Ru2AgGa4 (I4/mmm)

Ru2AgGa4 was built from Ru2PtGa4 (I4/mmm) by replacing Pt by Ag.

Method
r2SCAN: meta-GGA DFT (our DFT code), gave the structure
HSE06: hybrid DFT (our DFT code), relaxed for itself
PBEsol: plane-wave DFT (our DFT code), relaxed for itself
HISS+SOC: hybrid DFT (our DFT code), relaxed for itself

Computing times, on virtual CPUs of a shared AMD EPYC server
Method | k-points | One run
r2SCAN (our DFT code) | 10×10×10 | 66 s on 1 CPU
r2SCAN (VASP) | 10×10×10 | not given
PBEsol (our DFT code) | 10×10×10 | 52 s on 1 CPU
r2SCAN+SOC (our DFT code) | 10×10×10 | 95 s on 2 CPUs
HSE06 (our DFT code) | 8×8×8 | 43 s on 8 CPUs
HISS+SOC (our DFT code) | 8×8×8 | 3.4 min on 16 CPUs
PBEsol+DMFT (w2dynamics) | 10×10×10 | not given
One run is the wall time to compute the 7-atom cell from scratch, at fixed geometry with those k-points, plus any analysis of its bands, orbitals and charges, which differs between methods. DMFT's k-points and times are for primitive cells, which can have fewer atoms, and one run covers its bands and all the iterations of its loop.

A machine-learned potential finds that this structure, once disturbed, distorts and gains at least 26 meV per atom. HSE06 tends to make a metal's bands too wide and its moments too large, so a GGA is often nearer to measurement. HISS+SOC tends to make a metal's bands too wide and its moments too large, so a GGA is often nearer to measurement. HISS is a doubly range-separated hybrid on PBE, with exact exchange only at middle range. The density of states is a broadened average over interpolated bands, and can be 20% or more from the value at the Fermi level itself.

Structure
Tetragonal, I4/mmm (No. 139), with a = 6.057 Å, c = 5.966 Å
Ga 8f (1/4, 1/4, 1/4)
Ru 4c (0, 1/2, 0)
Ag 2a (0, 0, 0)

Properties
Property | Method and value
Formation energy (eV/atom) | r2SCAN gives −0.140, HSE06 gives −0.215, PBEsol gives −0.144
Volume per atom (Å³) | r2SCAN gives 15.63, HSE06 gives 15.59, PBEsol gives 15.48, HISS+SOC gives 15.36
Bulk modulus (GPa) | HSE06 gives 152, PBEsol gives 151
Density of states at E_F (states/eV per atom) | r2SCAN gives 0.41, HSE06 gives 0.29, PBEsol gives 0.45, HISS+SOC gives 0.27
Shear modulus (GPa) | HSE06 gives 53, PBEsol gives 50
Highest phonon at Γ (cm⁻¹) | HSE06 gives 253, PBEsol gives 256

It has no band gap in r2SCAN. It has none in HSE06 or HISS+SOC either. Dynamical mean-field theory (PBEsol+DMFT in w2dynamics; U = 4.7 eV and J = 0.62 eV on Ru d) describes the paramagnet at 600 K. Such results depend on U and J. The paramagnet is a Fermi liquid. It has a mass enhancement of 1.1 and no large unscreened d moment.

Stability
At 0 K, PBEsol finds no imaginary vibration at the zone centre, though the machine-learned potential PET-OMat-S finds it unstable, with imaginary vibration in a supercell of 56 atoms (down to 86i cm⁻¹).